Relaxed structures: RuIrNi2Al4

In RuIrNi2Al4, one Ir atom in 4 was replaced by Cu, In or Pt. All runs used one cell of 32 atoms, in which the atoms and the lattice relaxed.

RuIrNi2Al4 (R-3m), relaxed in HSE06:
{"group": "R-3m", "cell": {"a": 4.142, "c": 20.309}, "sites": [["Al", "6c", 0, 0, 0.1239], ["Al", "6c", 0, 0, 0.3741], ["Ir", "3b", 0, 0, 0.5], ["Ni", "6c", 0, 0, 0.2497], ["Ru", "3a", 0, 0, 0]]}

Cu substituting for Ir in RuIrNi2Al4 (R-3m), 1 in 4, relaxed in r2SCAN:
{"group": "R-3m", "cell": {"a": 8.281, "c": 20.334}, "sites": [["Al", "6c", 0, 0, 0.1237], ["Al", "6c", 0, 0, 0.3752], ["Al", "18h", 0.0005, 0.5003, 0.6258], ["Al", "18h", 0.0031, 0.5016, 0.1244], ["Cu", "3b", 0, 0, 0.5], ["Ir", "9d", 0, 0.5, 0.5], ["Ni", "6c", 0, 0, 0.2496], ["Ni", "18h", 0.0007, 0.5004, 0.7499], ["Ru", "3a", 0, 0, 0], ["Ru", "9e", 0, 0.5, 0]]}

Cu substituting for Ir in RuIrNi2Al4 (R-3m), 1 in 4, relaxed in PBEsol:
{"group": "R-3m", "cell": {"a": 8.272, "c": 20.316}, "sites": [["Al", "6c", 0, 0, 0.1248], ["Al", "6c", 0, 0, 0.3763], ["Al", "18h", 0.0005, 0.5002, 0.1259], ["Al", "18h", 0.0031, 0.5016, 0.6244], ["Cu", "3a", 0, 0, 0], ["Ir", "9e", 0, 0.5, 0], ["Ni", "6c", 0, 0, 0.2505], ["Ni", "18h", 0.0007, 0.5004, 0.25], ["Ru", "3b", 0, 0, 0.5], ["Ru", "9d", 0, 0.5, 0.5]]}

Cu substituting for Ir in RuIrNi2Al4 (R-3m), 1 in 4, relaxed in r2SCAN+SOC:
{"group": "R-3m", "cell": {"a": 8.281, "c": 20.334}, "sites": [["Al", "6c", 0, 0, 0.1238], ["Al", "6c", 0, 0, 0.3753], ["Al", "18h", 0.0006, 0.5003, 0.6258], ["Al", "18h", 0.0031, 0.5015, 0.1244], ["Cu", "3b", 0, 0, 0.5], ["Ir", "9d", 0, 0.5, 0.5], ["Ni", "6c", 0, 0, 0.2496], ["Ni", "18h", 0.0008, 0.5004, 0.7499], ["Ru", "3a", 0, 0, 0], ["Ru", "9e", 0, 0.5, 0]]}

Cu substituting for Ir in RuIrNi2Al4 (R-3m), 1 in 4, relaxed in HSE06:
{"group": "R-3m", "cell": {"a": 8.271, "c": 20.315}, "sites": [["Al", "6c", 0, 0, 0.1235], ["Al", "6c", 0, 0, 0.3746], ["Al", "18h", 0.0009, 0.5005, 0.626], ["Al", "18h", 0.0016, 0.5008, 0.1241], ["Cu", "3b", 0, 0, 0.5], ["Ir", "9d", 0, 0.5, 0.5], ["Ni", "6c", 0, 0, 0.2496], ["Ni", "18h", 0.0012, 0.5006, 0.7498], ["Ru", "3a", 0, 0, 0], ["Ru", "9e", 0, 0.5, 0]]}

In substituting for Ir in RuIrNi2Al4 (R-3m), 1 in 4, relaxed in r2SCAN:
{"group": "R-3m", "cell": {"a": 8.358, "c": 20.558}, "sites": [["Al", "6c", 0, 0, 0.1316], ["Al", "6c", 0, 0, 0.3771], ["Al", "18h", 0.0032, 0.5016, 0.126], ["Al", "18h", 0.0154, 0.5077, 0.378], ["In", "3a", 0, 0, 0], ["Ir", "9e", 0, 0.5, 0], ["Ni", "6c", 0, 0, 0.2499], ["Ni", "18h", 0.0016, 0.5008, 0.7502], ["Ru", "3b", 0, 0, 0.5], ["Ru", "9d", 0, 0.5, 0.5]]}

In substituting for Ir in RuIrNi2Al4 (R-3m), 1 in 4, relaxed in PBEsol:
{"group": "R-3m", "cell": {"a": 8.348, "c": 20.537}, "sites": [["Al", "6c", 0, 0, 0.1316], ["Al", "6c", 0, 0, 0.3772], ["Al", "18h", 0.0033, 0.5016, 0.126], ["Al", "18h", 0.0152, 0.5076, 0.378], ["In", "3a", 0, 0, 0], ["Ir", "9e", 0, 0.5, 0], ["Ni", "6c", 0, 0, 0.25], ["Ni", "18h", 0.0017, 0.5008, 0.7501], ["Ru", "3b", 0, 0, 0.5], ["Ru", "9d", 0, 0.5, 0.5]]}

In substituting for Ir in RuIrNi2Al4 (R-3m), 1 in 4, relaxed in r2SCAN+SOC:
{"group": "R-3m", "cell": {"a": 8.358, "c": 20.552}, "sites": [["Al", "6c", 0, 0, 0.1316], ["Al", "6c", 0, 0, 0.3771], ["Al", "18h", 0.0031, 0.5016, 0.126], ["Al", "18h", 0.0155, 0.5078, 0.378], ["In", "3a", 0, 0, 0], ["Ir", "9e", 0, 0.5, 0], ["Ni", "6c", 0, 0, 0.25], ["Ni", "18h", 0.0015, 0.5007, 0.7501], ["Ru", "3b", 0, 0, 0.5], ["Ru", "9d", 0, 0.5, 0.5]]}

In substituting for Ir in RuIrNi2Al4 (R-3m), 1 in 4, relaxed in HSE06:
{"group": "R-3m", "cell": {"a": 8.345, "c": 20.555}, "sites": [["Al", "6c", 0, 0, 0.1224], ["Al", "6c", 0, 0, 0.3679], ["Al", "18h", 0.004, 0.502, 0.6261], ["Al", "18h", 0.0164, 0.5082, 0.8784], ["In", "3b", 0, 0, 0.5], ["Ir", "9d", 0, 0.5, 0.5], ["Ni", "6c", 0, 0, 0.2501], ["Ni", "18h", 0.0014, 0.5007, 0.2505], ["Ru", "3a", 0, 0, 0], ["Ru", "9e", 0, 0.5, 0]]}

Pt substituting for Ir in RuIrNi2Al4 (R-3m), 1 in 4, relaxed in r2SCAN:
{"group": "R-3m", "cell": {"a": 8.307, "c": 20.39}, "sites": [["Al", "6c", 0, 0, 0.1237], ["Al", "6c", 0, 0, 0.3733], ["Al", "18h", 0.0009, 0.5004, 0.6259], ["Al", "18h", 0.0023, 0.5012, 0.8763], ["Ir", "9d", 0, 0.5, 0.5], ["Ni", "6c", 0, 0, 0.2497], ["Ni", "18h", 0.0014, 0.5007, 0.7498], ["Pt", "3b", 0, 0, 0.5], ["Ru", "3a", 0, 0, 0], ["Ru", "9e", 0, 0.5, 0]]}

Pt substituting for Ir in RuIrNi2Al4 (R-3m), 1 in 4, relaxed in PBEsol:
{"group": "R-3m", "cell": {"a": 8.298, "c": 20.367}, "sites": [["Al", "6c", 0, 0, 0.1237], ["Al", "6c", 0, 0, 0.3733], ["Al", "18h", 0.0008, 0.5004, 0.6259], ["Al", "18h", 0.0023, 0.5012, 0.8764], ["Ir", "9d", 0, 0.5, 0.5], ["Ni", "6c", 0, 0, 0.2497], ["Ni", "18h", 0.0013, 0.5006, 0.7499], ["Pt", "3b", 0, 0, 0.5], ["Ru", "3a", 0, 0, 0], ["Ru", "9e", 0, 0.5, 0]]}

Pt substituting for Ir in RuIrNi2Al4 (R-3m), 1 in 4, relaxed in r2SCAN+SOC:
{"group": "R-3m", "cell": {"a": 8.306, "c": 20.386}, "sites": [["Al", "6c", 0, 0, 0.1266], ["Al", "6c", 0, 0, 0.3762], ["Al", "18h", 0.0008, 0.5004, 0.1259], ["Al", "18h", 0.0022, 0.5011, 0.3763], ["Ir", "9e", 0, 0.5, 0], ["Ni", "6c", 0, 0, 0.2503], ["Ni", "18h", 0.0015, 0.5007, 0.2499], ["Pt", "3a", 0, 0, 0], ["Ru", "3b", 0, 0, 0.5], ["Ru", "9d", 0, 0.5, 0.5]]}

Pt substituting for Ir in RuIrNi2Al4 (R-3m), 1 in 4, relaxed in HSE06:
{"group": "R-3m", "cell": {"a": 8.295, "c": 20.359}, "sites": [["Al", "6c", 0, 0, 0.1234], ["Al", "6c", 0, 0, 0.3732], ["Al", "18h", 0.0014, 0.5007, 0.6261], ["Al", "18h", 0.0024, 0.5012, 0.8765], ["Ir", "9d", 0, 0.5, 0.5], ["Ni", "6c", 0, 0, 0.2497], ["Ni", "18h", 0.0019, 0.501, 0.7497], ["Pt", "3b", 0, 0, 0.5], ["Ru", "3a", 0, 0, 0], ["Ru", "9e", 0, 0.5, 0]]}
